Crystal record: Al2B4N5Sb (R3)

Al2B4N5Sb was built from Al2B4N5As (R3; itself made from BN by substitution) by replacing As by Sb.

How was it computed?
VASP relaxed the cell in r2SCAN, with PBE PAW potentials (B, N, Al, Sb), a 520 eV cutoff, Gaussian smearing of 0.02 eV. That geometry also served for the hybrid HSE06 (VASP). A copy was also relaxed with PBEsol (VASP).

Computing times, on virtual CPUs of a shared Intel Xeon server
Method | k-points | One run
r2SCAN (VASP) | 6×6×6 | 4.1 min on 1 CPU
PBEsol (VASP) | 6×6×6 | 92 s on 1 CPU
MS2 (VASP) | 6×6×6 | 5.1 min on 1 CPU
B3PW91 (VASP) | 3×3×3 | 3.5 min on 2 CPUs
HSE06 (VASP) | 3×3×3 | 4.2 min on 2 CPUs
One run is the wall time to compute the 12-atom cell from scratch, at fixed geometry with those k-points, plus any analysis of its bands, orbitals and charges, which differs between methods.

Spin-orbit coupling is left out of the properties listed below, though the crystal holds Sb. The thermal expansion is from quasi-harmonic theory to first order, for the perfect crystal. Against 74 measured crystals, r2SCAN's mean coefficient was typically 10% off, and one time in ten 30% or more. PBEsol's was no worse, at 9% and 21%. The phonons were computed in supercells, with k-meshes of their own. The learned potential's expansion is only a rough guide: typically 10% off PBEsol's, and at times a third or more.

Where are the atoms?
Trigonal, R3 (No. 146, hexagonal axes), with a = 5.078 Å, c = 15.816 Å
B 9b (0.0563, 0.3415, 0.1545), 3a (0, 0, 0.3709)
N 3a (0, 0, 0.5253), 9b (0.0361, 0.3897, 0.0484), 3a (0, 0, 0.1632)
Al 3a (0, 0, 0.6638), 3a (0, 0, 0.0389)
Sb 3a (0, 0, 0.8794)

What does the calculation predict?
Method | Band gap (eV) | Formation energy (eV/atom) | Volume per atom (Å³) | Mean linear thermal expansion coefficient at 300 K (10⁻⁶/K)
r2SCAN | 3.01 | −0.630 | 9.81 | 4.83
HSE06 | 3.57 | n/a | n/a | n/a
PBEsol | 2.48 | −0.614 | 9.76 | 4.46

In r2SCAN the gap is nearly direct; the valence edge is mainly N p and Sb p.

What is known of its stability?
At 0 K, r2SCAN finds no imaginary vibration at the zone centre.